TaWS2Se2 (R3m)

The starting structure is that of WS2 (R3m), with 1/2 of the S replaced by Se and 1/2 of the W replaced by Ta in one ordered arrangement.

Our DFT code relaxed the cell in r2SCAN+D3(BJ), with our DFT code's soft PAW datasets, plane waves to 500 eV, Gaussian smearing of 0.1 eV. A copy was also relaxed with rVV10 (our DFT code) and the hybrid HSE06+D3(BJ) (our DFT code).

Computing times, on virtual CPUs of a shared AMD EPYC server
Method | k-points | One run
r2SCAN+D3(BJ) (our DFT code) | 11×11×11 | 2.2 min on 1 CPU
r2SCAN+D3(BJ) (VASP) | 11×11×11 | not given
rVV10 (our DFT code) | 11×11×11 | 85 s on 1 CPU
MN15-L (VASP) | 11×11×11 | not given
r2SCAN+rVV10 (VASP) | 11×11×11 | not given
HSE06+D3(BJ) (our DFT code) | 10×10×10 | 70 s on 12 CPUs
One run is the wall time to compute the 6-atom cell from scratch, at fixed geometry with those k-points, plus any analysis of its bands, orbitals and charges, which differs between methods.

The formation energy's elemental references include the S8 molecule. HSE06+D3(BJ) (our DFT code): In tests on layered crystals, this functional made a layer's own lattice about 1% too small, and put the layers about 3% too close. HSE06+D3(BJ) tends to make a metal's bands too wide and its moments too large, so a GGA is often nearer to measurement. The density of states is a broadened average over interpolated bands, and can be 20% or more from the value at the Fermi level itself.

The crystal is trigonal (R3m). Its primitive cell in POSCAR format:
TaWS2Se2
1.0
-1.6552 2.8669 0
1.6552 2.8669 0
-1.6552 -0.9556 -12.5651
S Se Ta W
2 2 1 1
Direct
0.2894 0.4212 0.1318
0.8776 0.2448 0.3672
0.3734 0.2533 0.8799
0.7914 0.4173 0.6259
0.5039 0.9923 0.4884
0.9957 0.0085 0.0128

At 0 K, rVV10 finds no imaginary vibration at the zone centre.

Method | Formation energy (eV/atom) | Bulk modulus (GPa) | Density of states within 0.4 eV of E_F (states/eV per atom) | Shear modulus (GPa)
r2SCAN+D3(BJ) | −0.936 | n/a | 0.34 | n/a
rVV10 | −0.793 | 54 | 0.38 | 31
HSE06+D3(BJ) | −0.944 | n/a | 0.29 | n/a